Relaxed structures: MgYSn2

One point defect at a time was put into MgYSn2: Y-on-Mg antisite; Sn vacancy (10-fold site); Mg interstitial. The perfect cell has 32 atoms. Its lattice was held, and the atoms relaxed.

MgYSn2 (I-42m), relaxed in r2SCAN:
{"group": "I-42m", "cell": {"a": 8.182, "c": 11.948}, "sites": [["Mg", "8i", 0.1653, 0.1653, 0.3929], ["Sn", "8f", 0, 0.32, 0], ["Sn", "8i", 0.194, 0.194, 0.6612], ["Y", "4d", 0, 0.5, 0.25], ["Y", "4e", 0, 0, 0.1563]]}

MgYSn2 (I-42m), relaxed in PBEsol:
{"group": "I-42m", "cell": {"a": 8.103, "c": 11.839}, "sites": [["Mg", "8i", 0.1629, 0.1629, 0.3934], ["Sn", "8f", 0, 0.3183, 0], ["Sn", "8i", 0.196, 0.196, 0.663], ["Y", "4d", 0, 0.5, 0.25], ["Y", "4e", 0, 0, 0.1564]]}

A neutral Y-on-Mg antisite in MgYSn2 (I-42m), 32-atom cell, relaxed in r2SCAN:
32
Lattice="0 8.1824 0 8.1824 0 0 0 0 -11.9481" pbc="T T T"
Mg 2.745 2.788 -10.713
Mg 5.394 5.437 -10.713
Y 8.17 0.013 -10.123
Sn 5.676 2.506 -10.053
Sn 2.452 5.73 -9.93
Y 4.11 0.03 -9.019
Y 8.152 4.072 -9.019
Sn 1.602 1.631 -7.959
Sn 6.551 6.581 -7.959
Y 4.115 4.068 -7.864
Mg 6.854 1.329 -7.226
Y 1.294 6.888 -7.011
Sn 4.085 1.456 -5.987
Sn 1.475 3.94 -5.993
Sn 6.726 4.097 -5.987
Sn 4.242 6.707 -5.993
Mg 1.368 1.355 -4.63
Mg 6.827 6.814 -4.63
Sn 6.61 1.572 -4.078
Y 4.069 4.113 -4.132
Sn 1.618 6.565 -3.963
Y 4.108 0.005 -2.993
Y 8.178 4.074 -2.993
Sn 2.525 2.519 -1.911
Sn 5.664 5.658 -1.911
Y 8.164 0.018 -1.849
Mg 5.454 2.729 -1.301
Mg 2.712 5.47 -1.283
Sn 2.614 0.018 -0.007
Sn 0.005 2.623 -0.017
Sn 8.164 5.569 -0.007
Sn 5.559 8.178 -0.017

A neutral Y-on-Mg antisite in MgYSn2 (I-42m), 32-atom cell, relaxed in PBEsol:
32
Lattice="0 8.103 0 8.103 0 0 0 0 -11.8393" pbc="T T T"
Mg 2.736 2.779 -10.612
Mg 5.324 5.367 -10.612
Y 8.097 0.006 -10.02
Sn 5.641 2.462 -9.934
Sn 2.41 5.693 -9.814
Y 4.066 0.026 -8.928
Y 8.077 4.037 -8.928
Sn 1.605 1.634 -7.901
Sn 6.469 6.498 -7.901
Y 4.067 4.036 -7.79
Mg 6.805 1.298 -7.158
Y 1.249 6.853 -6.958
Sn 4.045 1.453 -5.938
Sn 1.477 3.939 -5.931
Sn 6.65 4.058 -5.938
Sn 4.164 6.626 -5.931
Mg 1.338 1.334 -4.609
Mg 6.769 6.765 -4.609
Y 4.045 4.058 -4.091
Sn 6.53 1.573 -4.023
Sn 1.62 6.483 -3.929
Y 4.068 0.002 -2.967
Y 8.101 4.035 -2.967
Sn 2.485 2.474 -1.916
Sn 5.629 5.618 -1.916
Y 8.089 0.014 -1.841
Mg 5.39 2.713 -1.287
Mg 2.708 5.395 -1.269
Sn 2.578 0.012 -0.005
Sn 0.007 2.579 -0.013
Sn 8.091 5.525 -0.005
Sn 5.524 8.096 -0.013

A neutral Sn vacancy (10-fold site) in MgYSn2 (I-42m), 32-atom cell, relaxed in r2SCAN:
31
Lattice="0 8.1824 0 8.1824 0 0 0 0 -11.9481" pbc="T T T"
Mg 2.736 2.723 -10.674
Mg 5.46 5.446 -10.674
Y 8.152 0.031 -10.09
Sn 5.671 2.511 -10.031
Sn 2.526 5.657 -10.04
Y 4.072 0.005 -8.961
Y 8.178 4.11 -8.961
Sn 1.567 1.626 -7.858
Sn 6.556 6.616 -7.858
Y 4.103 4.079 -7.837
Mg 1.357 6.826 -7.317
Mg 6.807 1.375 -7.241
Sn 4.055 1.448 -5.962
Sn 6.734 4.128 -5.962
Sn 1.511 4.161 -5.946
Sn 4.021 6.672 -5.946
Mg 1.292 1.303 -4.746
Mg 6.879 6.891 -4.746
Y 4.153 4.029 -4.106
Sn 6.578 1.604 -4.031
Y 0.024 4.117 -2.982
Y 4.065 8.158 -2.982
Sn 2.489 2.469 -1.965
Sn 5.713 5.694 -1.965
Y 8.175 0.008 -1.873
Mg 5.446 2.736 -1.255
Mg 2.812 5.37 -1.181
Sn 0.017 2.625 -0.021
Sn 0.023 5.598 -0.008
Sn 2.585 8.159 -0.008
Sn 5.558 8.165 -0.021

A neutral Sn vacancy (10-fold site) in MgYSn2 (I-42m), 32-atom cell, relaxed in PBEsol:
31
Lattice="0 8.103 0 8.103 0 0 0 0 -11.8393" pbc="T T T"
Mg 2.721 2.712 -10.575
Mg 5.391 5.382 -10.575
Y 8.073 0.03 -9.993
Sn 5.631 2.472 -9.92
Sn 2.483 5.62 -9.931
Y 4.03 0.005 -8.876
Y 8.097 4.073 -8.876
Sn 1.57 1.631 -7.808
Y 4.058 4.045 -7.764
Sn 6.472 6.533 -7.808
Mg 6.756 1.347 -7.182
Mg 1.327 6.776 -7.237
Sn 4.028 1.448 -5.905
Sn 1.51 4.123 -5.871
Sn 6.655 4.075 -5.905
Sn 3.98 6.593 -5.871
Mg 1.269 1.242 -4.705
Mg 6.861 6.834 -4.705
Y 4.116 3.987 -4.057
Sn 6.499 1.604 -3.966
Y 0.029 4.081 -2.956
Y 4.021 8.074 -2.956
Sn 2.446 2.425 -1.972
Sn 5.678 5.657 -1.972
Y 0.003 8.1 -1.862
Mg 5.374 2.729 -1.24
Mg 2.774 5.329 -1.218
Sn 0.015 2.586 -0.024
Sn 0.02 5.552 -0.002
Sn 2.551 8.083 -0.002
Sn 5.517 8.088 -0.024

A neutral Mg interstitial in MgYSn2 (I-42m), 32-atom cell, relaxed in r2SCAN:
{"group": "P-42m", "cell": {"a": 8.182, "c": 11.948}, "sites": [["Mg", "1c", 0, 0, 0.5], ["Mg", "4n", 0.2003, 0.2003, 0.3668], ["Mg", "4n", 0.329, 0.329, 0.8915], ["Sn", "4i", 0, 0.3176, 0], ["Sn", "4j", 0.1799, 0.5, 0.5], ["Sn", "4n", 0.1903, 0.1903, 0.6563], ["Sn", "4n", 0.3138, 0.3138, 0.1509], ["Y", "2g", 0, 0, 0.1571], ["Y", "2h", 0.5, 0.5, 0.343], ["Y", "4m", 0, 0.5, 0.247]]}

A neutral Mg interstitial in MgYSn2 (I-42m), 32-atom cell, relaxed in PBEsol:
{"group": "P-42m", "cell": {"a": 8.103, "c": 11.839}, "sites": [["Mg", "1c", 0, 0, 0.5], ["Mg", "4n", 0.1992, 0.1992, 0.3653], ["Mg", "4n", 0.3293, 0.3293, 0.8899], ["Sn", "4i", 0, 0.3162, 0], ["Sn", "4j", 0.1813, 0.5, 0.5], ["Sn", "4n", 0.1917, 0.1917, 0.6576], ["Sn", "4n", 0.3133, 0.3133, 0.1503], ["Y", "2g", 0, 0, 0.1572], ["Y", "2h", 0.5, 0.5, 0.3427], ["Y", "4m", 0, 0.5, 0.2468]]}
